Relaxed structures: Zr2Zn3Al3

One point defect at a time was put into Zr2Zn3Al3: Zr-on-Zn antisite (next to 4 Al, 4 Zn and 4 Zr); Zn-on-Zr antisite. The perfect cell has 32 atoms. Its lattice was held, and the atoms relaxed.

Zr2Zn3Al3 (Pmmm), relaxed in r2SCAN+SOC:
{"group": "Pmmm", "cell": {"a": 4.052, "b": 4.076, "c": 8.049}, "sites": [["Al", "1b", 0.5, 0, 0], ["Al", "1d", 0.5, 0, 0.5], ["Al", "1g", 0, 0.5, 0.5], ["Zn", "1e", 0, 0.5, 0], ["Zn", "2t", 0.5, 0.5, 0.2479], ["Zr", "2q", 0, 0, 0.2514]]}

A neutral Zr-on-Zn antisite (next to 4 Al, 4 Zn and 4 Zr) in Zr2Zn3Al3 (Pmmm), 32-atom cell, relaxed in r2SCAN:
{"group": "Fmmm", "cell": {"a": 8.155, "b": 16.095, "c": 16.205}, "sites": [["Al", "8c", 0, 0.25, 0.25], ["Al", "8h", 0, 0.2462, 0], ["Al", "16j", 0.25, 0.25, 0.1266], ["Al", "16n", 0.2372, 0, 0.3743], ["Zn", "4b", 0, 0, 0.5], ["Zn", "8i", 0, 0, 0.2441], ["Zn", "16m", 0, 0.1243, 0.3724], ["Zn", "16m", 0, 0.1274, 0.1257], ["Zr", "4a", 0, 0, 0], ["Zr", "16k", 0.25, 0.1259, 0.25], ["Zr", "16o", 0.2399, 0.1281, 0.5]]}

A neutral Zr-on-Zn antisite (next to 4 Al, 4 Zn and 4 Zr) in Zr2Zn3Al3 (Pmmm), 32-atom cell, relaxed in PBEsol:
{"group": "Fmmm", "cell": {"a": 8.101, "b": 16.001, "c": 16.119}, "sites": [["Al", "8c", 0, 0.25, 0.25], ["Al", "8h", 0, 0.2464, 0], ["Al", "16j", 0.25, 0.25, 0.1264], ["Al", "16n", 0.2386, 0, 0.3742], ["Zn", "4b", 0, 0, 0.5], ["Zn", "8i", 0, 0, 0.2448], ["Zn", "16m", 0, 0.124, 0.3726], ["Zn", "16m", 0, 0.1266, 0.1259], ["Zr", "4a", 0, 0, 0], ["Zr", "16k", 0.25, 0.1259, 0.25], ["Zr", "16o", 0.2405, 0.1278, 0.5]]}

A neutral Zr-on-Zn antisite (next to 4 Al, 4 Zn and 4 Zr) in Zr2Zn3Al3 (Pmmm), 32-atom cell, relaxed in r2SCAN+SOC:
{"group": "Fmmm", "cell": {"a": 8.152, "b": 16.098, "c": 16.207}, "sites": [["Al", "8c", 0, 0.25, 0.25], ["Al", "8h", 0, 0.2462, 0], ["Al", "16j", 0.25, 0.25, 0.1266], ["Al", "16n", 0.2372, 0, 0.3743], ["Zn", "4b", 0, 0, 0.5], ["Zn", "8i", 0, 0, 0.2441], ["Zn", "16m", 0, 0.1243, 0.3724], ["Zn", "16m", 0, 0.1274, 0.1257], ["Zr", "4a", 0, 0, 0], ["Zr", "16k", 0.25, 0.1259, 0.25], ["Zr", "16o", 0.2399, 0.1281, 0.5]]}

A neutral Zn-on-Zr antisite in Zr2Zn3Al3 (Pmmm), 32-atom cell, relaxed in r2SCAN:
{"group": "Fmm2", "cell": {"a": 8.155, "b": 16.205, "c": 16.095}, "sites": [["Al", "8b", 0.25, 0.25, 0.2493], ["Al", "8c", 0, 0.1229, 0.7515], ["Al", "8c", 0, 0.124, 0.2489], ["Al", "8c", 0, 0.1248, 0.4995], ["Al", "8c", 0, 0.1267, 0.9993], ["Al", "8d", 0.2445, 0, 0.7517], ["Zn", "4a", 0, 0, 0.8908], ["Zn", "8b", 0.25, 0.25, 0.4995], ["Zn", "8d", 0.2497, 0, 0.9992], ["Zn", "16e", 0.2445, 0.1228, 0.8745], ["Zn", "16e", 0.2497, 0.1251, 0.6233], ["Zr", "4a", 0, 0, 0.1236], ["Zr", "4a", 0, 0, 0.3734], ["Zr", "4a", 0, 0, 0.6249], ["Zr", "8c", 0, 0.2483, 0.3736], ["Zr", "8c", 0, 0.2497, 0.1256]]}

A neutral Zn-on-Zr antisite in Zr2Zn3Al3 (Pmmm), 32-atom cell, relaxed in PBEsol:
{"group": "Fmm2", "cell": {"a": 8.101, "b": 16.119, "c": 16.001}, "sites": [["Al", "8b", 0.25, 0.25, 0.2493], ["Al", "8c", 0, 0.123, 0.7514], ["Al", "8c", 0, 0.124, 0.2489], ["Al", "8c", 0, 0.1248, 0.4995], ["Al", "8c", 0, 0.1267, 0.9994], ["Al", "8d", 0.2445, 0, 0.7517], ["Zn", "4a", 0, 0, 0.8906], ["Zn", "8b", 0.25, 0.25, 0.4995], ["Zn", "8d", 0.2497, 0, 0.9993], ["Zn", "16e", 0.2447, 0.123, 0.8749], ["Zn", "16e", 0.2498, 0.125, 0.6229], ["Zr", "4a", 0, 0, 0.1237], ["Zr", "4a", 0, 0, 0.3734], ["Zr", "4a", 0, 0, 0.6248], ["Zr", "8c", 0, 0.2482, 0.3736], ["Zr", "8c", 0, 0.2497, 0.1255]]}

A neutral Zn-on-Zr antisite in Zr2Zn3Al3 (Pmmm), 32-atom cell, relaxed in r2SCAN+SOC:
{"group": "Fmm2", "cell": {"a": 8.152, "b": 16.207, "c": 16.098}, "sites": [["Al", "8b", 0.25, 0.25, 0.2507], ["Al", "8c", 0, 0.1229, 0.2485], ["Al", "8c", 0, 0.124, 0.7511], ["Al", "8c", 0, 0.1248, 0.5004], ["Al", "8c", 0, 0.1267, 0.0007], ["Al", "8d", 0.2445, 0, 0.2483], ["Zn", "4a", 0, 0, 0.1093], ["Zn", "8b", 0.25, 0.25, 0.0005], ["Zn", "8d", 0.2497, 0, 0.0008], ["Zn", "16e", 0.2445, 0.1228, 0.1255], ["Zn", "16e", 0.2497, 0.125, 0.3767], ["Zr", "4a", 0, 0, 0.3751], ["Zr", "4a", 0, 0, 0.6266], ["Zr", "4a", 0, 0, 0.8764], ["Zr", "8c", 0, 0.2483, 0.6264], ["Zr", "8c", 0, 0.2496, 0.8745]]}
